Relaxed structures: Pt2Se3Te

One point defect at a time was put into a sheet of Pt2Se3Te: Te-on-Se antisite (site 1 of 3); Te-on-Pt antisite (next to 3 Se and 3 Te); Te vacancy. The perfect cell has 24 atoms. Its lattice was held, and the atoms relaxed.

A sheet of Pt2Se3Te, relaxed in PBE (GPAW):
24
Lattice="7.639 0 0 -3.8195 6.6156 0 0 0 20.5285" pbc="T T F"
Se 0 0 5.819
Se 3.82 0 5.819
Se -1.91 3.308 5.819
Se 1.91 3.308 5.819
Pt 1.91 1.103 7.093
Pt 5.729 1.103 7.093
Pt 0 4.41 7.093
Pt 3.82 4.41 7.093
Se 0 2.205 8.362
Se 3.82 2.205 8.362
Se -1.91 5.513 8.362
Se 1.91 5.513 8.362
Te 0 0 11.947
Te 3.82 0 11.947
Te -1.91 3.308 11.947
Te 1.91 3.308 11.947
Pt 1.91 1.103 13.389
Pt 5.729 1.103 13.389
Pt 0 4.41 13.389
Pt 3.82 4.41 13.389
Se 0 2.205 14.717
Se 3.82 2.205 14.717
Se -1.91 5.513 14.717
Se 1.91 5.513 14.717

A neutral Te-on-Se antisite (site 1 of 3) in a sheet of Pt2Se3Te, 24-atom cell, relaxed in PBE (GPAW):
24
Lattice="7.639 0 0 -3.8195 6.6156 0 0 0 20.5285" pbc="T T F"
Te 0 0 5.56
Se 3.82 0.007 5.745
Se 1.916 3.304 5.745
Se 5.723 3.304 5.745
Pt 1.93 1.114 7.017
Pt 5.709 1.114 7.017
Pt 0 4.41 7.01
Pt 3.82 4.387 7.017
Se 0 2.2 8.274
Se -1.915 5.516 8.274
Se 1.915 5.516 8.274
Se 3.82 2.205 8.375
Te 0 0 12.033
Te -1.908 3.309 12.034
Te 1.908 3.309 12.034
Te 0 6.614 12.034
Pt 1.91 1.103 13.476
Pt 5.729 1.103 13.476
Pt 0 4.41 13.48
Pt 3.82 4.41 13.476
Se 0 2.204 14.805
Se 3.82 2.205 14.803
Se -1.911 5.514 14.805
Se 1.911 5.514 14.805

A neutral Te-on-Pt antisite (next to 3 Se and 3 Te) in a sheet of Pt2Se3Te, 24-atom cell, relaxed in PBE (GPAW):
24
Lattice="7.639 0 0 -3.8195 6.6156 0 0 0 20.5285" pbc="T T F"
Se 3.82 0 5.73
Se 7.638 0 5.73
Se -1.91 3.308 5.724
Se 1.91 3.309 5.73
Pt 1.91 1.103 7.003
Pt 5.729 1.104 7.002
Pt -0.001 4.41 7.002
Pt 3.82 4.41 7.002
Se 0 2.205 8.272
Se 3.819 2.205 8.272
Se -1.91 5.513 8.272
Se 1.91 5.513 8.273
Te 1.91 3.441 11.866
Te 0.116 6.549 11.866
Te 3.704 6.549 11.866
Te -1.91 3.308 11.988
Pt 5.729 1.113 13.46
Pt -0.009 4.405 13.46
Pt 3.829 4.405 13.46
Te 1.91 1.103 13.638
Se 1.91 5.513 14.781
Se -0.238 2.343 14.971
Se 4.058 2.343 14.971
Se -1.91 5.238 14.971

A neutral Te vacancy in a sheet of Pt2Se3Te, 24-atom cell, relaxed in PBE (GPAW):
23
Lattice="7.639 0 0 -3.8195 6.6156 0 0 0 20.5285" pbc="T T F"
Se 0 0 5.989
Se -1.904 3.311 5.991
Se 1.904 3.311 5.991
Se 0 6.609 5.991
Pt 1.91 1.103 7.263
Pt 5.729 1.103 7.263
Pt 0 4.41 7.273
Pt 3.82 4.41 7.263
Se 0 2.201 8.538
Se 3.82 2.205 8.527
Se -1.914 5.515 8.538
Se 1.914 5.515 8.538
Te -1.9 3.313 11.814
Te 1.9 3.313 11.814
Te 0 6.605 11.814
Pt 1.9 1.097 13.292
Pt 5.739 1.097 13.292
Pt 0 4.41 13.285
Pt 3.82 4.422 13.292
Se 3.82 2.205 14.475
Se 0 2.169 14.568
Se -1.941 5.531 14.568
Se 1.941 5.531 14.568
